Relaxed structures: Zr5Pb3

In Zr5Pb3, one Pb atom in 12 was replaced by Mg or Sn. All runs used one cell of 32 atoms, in which the atoms and the lattice relaxed.

Mg substituting for Pb in Zr5Pb3 (P63/mcm), 1 in 12, relaxed in r2SCAN (VASP):
{"group": "Amm2", "cell": {"a": 11.724, "b": 14.949, "c": 8.604}, "sites": [["Mg", "2b", 0.5, 0, 0.5995], ["Pb", "2a", 0, 0, 0.6112], ["Pb", "4c", 0.256, 0, 0.3964], ["Pb", "4d", 0, 0.1954, 0.196], ["Pb", "4e", 0.5, 0.1948, 0.1911], ["Pb", "8f", 0.2501, 0.1954, 0.8052], ["Zr", "2a", 0, 0, 0.2501], ["Zr", "2b", 0.5, 0, 0.2396], ["Zr", "4c", 0.2531, 0, 0.7614], ["Zr", "4d", 0, 0.1235, 0.8774], ["Zr", "4e", 0.5, 0.1166, 0.8713], ["Zr", "8f", 0.1247, 0.1662, 0.5004], ["Zr", "8f", 0.2475, 0.1218, 0.1237], ["Zr", "8f", 0.3756, 0.1668, 0.4989]]}

Mg substituting for Pb in Zr5Pb3 (P63/mcm), 1 in 12, relaxed in PBEsol (VASP):
{"group": "Amm2", "cell": {"a": 11.59, "b": 14.824, "c": 8.52}, "sites": [["Mg", "2b", 0.5, 0, 0.5985], ["Pb", "2a", 0, 0, 0.6099], ["Pb", "4c", 0.2558, 0, 0.397], ["Pb", "4d", 0, 0.1958, 0.1962], ["Pb", "4e", 0.5, 0.1955, 0.1921], ["Pb", "8f", 0.2501, 0.1958, 0.8049], ["Zr", "2a", 0, 0, 0.2484], ["Zr", "2b", 0.5, 0, 0.2355], ["Zr", "4c", 0.2522, 0, 0.7628], ["Zr", "4d", 0, 0.1232, 0.8775], ["Zr", "4e", 0.5, 0.1169, 0.8721], ["Zr", "8f", 0.1248, 0.1662, 0.5004], ["Zr", "8f", 0.2478, 0.1216, 0.1237], ["Zr", "8f", 0.3756, 0.1668, 0.4991]]}

Sn substituting for Pb in Zr5Pb3 (P63/mcm), 1 in 12, relaxed in r2SCAN (VASP):
{"group": "Amm2", "cell": {"a": 11.734, "b": 14.908, "c": 8.622}, "sites": [["Pb", "2b", 0.5, 0, 0.611], ["Pb", "4c", 0.2499, 0, 0.3907], ["Pb", "4d", 0, 0.1948, 0.1939], ["Pb", "4e", 0.5, 0.1953, 0.1958], ["Pb", "8f", 0.2499, 0.1956, 0.8049], ["Sn", "2a", 0, 0, 0.6084], ["Zr", "2a", 0, 0, 0.2521], ["Zr", "2b", 0.5, 0, 0.2489], ["Zr", "4c", 0.2458, 0, 0.751], ["Zr", "4d", 0, 0.1221, 0.8737], ["Zr", "4e", 0.5, 0.1236, 0.8771], ["Zr", "8f", 0.1244, 0.1657, 0.5004], ["Zr", "8f", 0.2503, 0.1231, 0.1231], ["Zr", "8f", 0.375, 0.1666, 0.5004]]}

Sn substituting for Pb in Zr5Pb3 (P63/mcm), 1 in 12, relaxed in PBEsol (VASP):
{"group": "Amm2", "cell": {"a": 11.605, "b": 14.774, "c": 8.543}, "sites": [["Pb", "2a", 0, 0, 0.3898], ["Pb", "4c", 0.2501, 0, 0.6086], ["Pb", "4d", 0, 0.1957, 0.8039], ["Pb", "4e", 0.5, 0.1953, 0.8056], ["Pb", "8f", 0.2502, 0.196, 0.1955], ["Sn", "2b", 0.5, 0, 0.3922], ["Zr", "2a", 0, 0, 0.7522], ["Zr", "2b", 0.5, 0, 0.7493], ["Zr", "4c", 0.254, 0, 0.248], ["Zr", "4d", 0, 0.1232, 0.1225], ["Zr", "4e", 0.5, 0.1217, 0.1257], ["Zr", "8f", 0.125, 0.1666, 0.4997], ["Zr", "8f", 0.2497, 0.1227, 0.8773], ["Zr", "8f", 0.3756, 0.1657, 0.4996]]}
